Relaxed structures: CdS

In CdS, one S atom in 24 (site 2 of 4) was replaced by Cl, Se or I. All runs used one cell of 48 atoms, in which the atoms and the lattice relaxed.

Cl substituting for S (site 2 of 4) in CdS (P63mc), 1 in 24, relaxed in PBE:
{"group": "P31m", "cell": {"a": 7.292, "c": 27.495}, "sites": [["Cd", "1a", 0, 0, 0.1355], ["Cd", "1a", 0, 0, 0.3762], ["Cd", "1a", 0, 0, 0.7482], ["Cd", "2b", "1/3", "2/3", 0.1275], ["Cd", "2b", "1/3", "2/3", 0.3767], ["Cd", "2b", "1/3", "2/3", 0.748], ["Cd", "3c", 0, 0.3332, 0.5003], ["Cd", "3c", 0, 0.3604, 0.996], ["Cd", "3c", 0, 0.6644, 0.8722], ["Cd", "3c", 0, 0.6655, 0.2528], ["Cd", "3c", 0, 0.6667, 0.6242], ["Cl", "1a", 0, 0, 0.0322], ["S", "1a", 0, 0, 0.2819], ["S", "1a", 0, 0, 0.655], ["S", "2b", "1/3", "2/3", 0.033], ["S", "2b", "1/3", "2/3", 0.2826], ["S", "2b", "1/3", "2/3", 0.6549], ["S", "3c", 0, 0.3312, 0.9046], ["S", "3c", 0, 0.333, 0.4066], ["S", "3c", 0, 0.6642, 0.1578], ["S", "3c", 0, 0.6665, 0.7795], ["S", "3c", 0, 0.6666, 0.5308]]}

Se substituting for S (site 2 of 4) in CdS (P63mc), 1 in 24, relaxed in PBE:
{"group": "P31m", "cell": {"a": 7.274, "c": 27.41}, "sites": [["Cd", "1a", 0, 0, 0.2509], ["Cd", "1a", 0, 0, 0.6247], ["Cd", "1a", 0, 0, 0.8713], ["Cd", "2b", "1/3", "2/3", 0.2506], ["Cd", "2b", "1/3", "2/3", 0.6241], ["Cd", "2b", "1/3", "2/3", 0.8745], ["Cd", "3c", 0, 0.3331, 0.4997], ["Cd", "3c", 0, 0.3434, 0.0015], ["Cd", "3c", 0, 0.6656, 0.749], ["Cd", "3c", 0, 0.6665, 0.3751], ["Cd", "3c", 0, 0.6676, 0.126], ["S", "1a", 0, 0, 0.3445], ["S", "1a", 0, 0, 0.7185], ["S", "2b", "1/3", "2/3", 0.3443], ["S", "2b", "1/3", "2/3", 0.7178], ["S", "2b", "1/3", "2/3", 0.9684], ["S", "3c", 0, 0.333, 0.5934], ["S", "3c", 0, 0.3347, 0.0951], ["S", "3c", 0, 0.6644, 0.8427], ["S", "3c", 0, 0.6665, 0.4688], ["S", "3c", 0, 0.667, 0.2197], ["Se", "1a", 0, 0, 0.9685]]}

I substituting for S (site 2 of 4) in CdS (P63mc), 1 in 24, relaxed in PBE:
{"group": "P31m", "cell": {"a": 7.316, "c": 27.612}, "sites": [["Cd", "1a", 0, 0, 0.2535], ["Cd", "1a", 0, 0, 0.6233], ["Cd", "1a", 0, 0, 0.8556], ["Cd", "2b", "1/3", "2/3", 0.2532], ["Cd", "2b", "1/3", "2/3", 0.6215], ["Cd", "2b", "1/3", "2/3", 0.8715], ["Cd", "3c", 0, 0.3327, 0.4993], ["Cd", "3c", 0, 0.3821, 0.0075], ["Cd", "3c", 0, 0.6628, 0.745], ["Cd", "3c", 0, 0.6662, 0.13], ["Cd", "3c", 0, 0.6664, 0.3763], ["I", "1a", 0, 0, 0.9668], ["S", "1a", 0, 0, 0.3462], ["S", "1a", 0, 0, 0.7177], ["S", "2b", "1/3", "2/3", 0.3459], ["S", "2b", "1/3", "2/3", 0.7154], ["S", "2b", "1/3", "2/3", 0.9669], ["S", "3c", 0, 0.3322, 0.5927], ["S", "3c", 0, 0.3343, 0.0977], ["S", "3c", 0, 0.6601, 0.8398], ["S", "3c", 0, 0.6662, 0.4694], ["S", "3c", 0, 0.6672, 0.2222]]}
